Relaxed structures: RuCo2Ni

In RuCo2Ni, one Ru atom in 9 was replaced by Fe or In. All runs used one cell of 36 atoms, in which the atoms and the lattice relaxed.

Fe substituting for Ru in RuCo2Ni (P-6m2), 1 in 9, spin-polarized, relaxed in r2SCAN:
{"group": "P-6m2", "cell": {"a": 7.655, "c": 8.176}, "sites": [["Co", "6n", 0.22, 0.11, 0.2423], ["Co", "6n", 0.2218, 0.4436, 0.2428], ["Co", "6n", 0.5556, 0.1111, 0.2421], ["Fe", "1b", 0, 0, 0.5], ["Ni", "1a", 0, 0, 0], ["Ni", "1c", "1/3", "2/3", 0], ["Ni", "1e", "2/3", "1/3", 0], ["Ni", "6l", 0.0004, 0.3334, 0], ["Ru", "1d", "1/3", "2/3", 0.5], ["Ru", "1f", "2/3", "1/3", 0.5], ["Ru", "6m", 0.0004, 0.3313, 0.5]]}

Fe substituting for Ru in RuCo2Ni (P-6m2), 1 in 9, spin-polarized, relaxed in PBEsol:
{"group": "P-6m2", "cell": {"a": 7.622, "c": 7.982}, "sites": [["Co", "6n", 0.2185, 0.1092, 0.2461], ["Co", "6n", 0.2222, 0.4443, 0.2447], ["Co", "6n", 0.5556, 0.1111, 0.2452], ["Fe", "1b", 0, 0, 0.5], ["Ni", "1a", 0, 0, 0], ["Ni", "1c", "1/3", "2/3", 0], ["Ni", "1e", "2/3", "1/3", 0], ["Ni", "6l", 0.333, 0.0004, 0], ["Ru", "1d", "1/3", "2/3", 0.5], ["Ru", "1f", "2/3", "1/3", 0.5], ["Ru", "6m", 0.0002, 0.3311, 0.5]]}

In substituting for Ru in RuCo2Ni (P-6m2), 1 in 9, spin-polarized, relaxed in r2SCAN:
{"group": "P-6m2", "cell": {"a": 7.722, "c": 8.235}, "sites": [["Co", "6n", 0.2223, 0.4446, 0.2414], ["Co", "6n", 0.2289, 0.1145, 0.2349], ["Co", "6n", 0.5557, 0.1114, 0.2403], ["In", "1b", 0, 0, 0.5], ["Ni", "1a", 0, 0, 0], ["Ni", "1c", "1/3", "2/3", 0], ["Ni", "1e", "2/3", "1/3", 0], ["Ni", "6l", 0.0007, 0.3349, 0], ["Ru", "1d", "1/3", "2/3", 0.5], ["Ru", "1f", "2/3", "1/3", 0.5], ["Ru", "6m", 0.0003, 0.34, 0.5]]}

In substituting for Ru in RuCo2Ni (P-6m2), 1 in 9, spin-polarized, relaxed in PBEsol:
{"group": "P-6m2", "cell": {"a": 7.694, "c": 8.048}, "sites": [["Co", "6n", 0.2221, 0.4442, 0.245], ["Co", "6n", 0.2293, 0.1147, 0.236], ["Co", "6n", 0.5557, 0.1115, 0.2426], ["In", "1b", 0, 0, 0.5], ["Ni", "1a", 0, 0, 0], ["Ni", "1c", "1/3", "2/3", 0], ["Ni", "1e", "2/3", "1/3", 0], ["Ni", "6l", 0.0024, 0.3368, 0], ["Ru", "1d", "1/3", "2/3", 0.5], ["Ru", "1f", "2/3", "1/3", 0.5], ["Ru", "6m", 0.0001, 0.3394, 0.5]]}
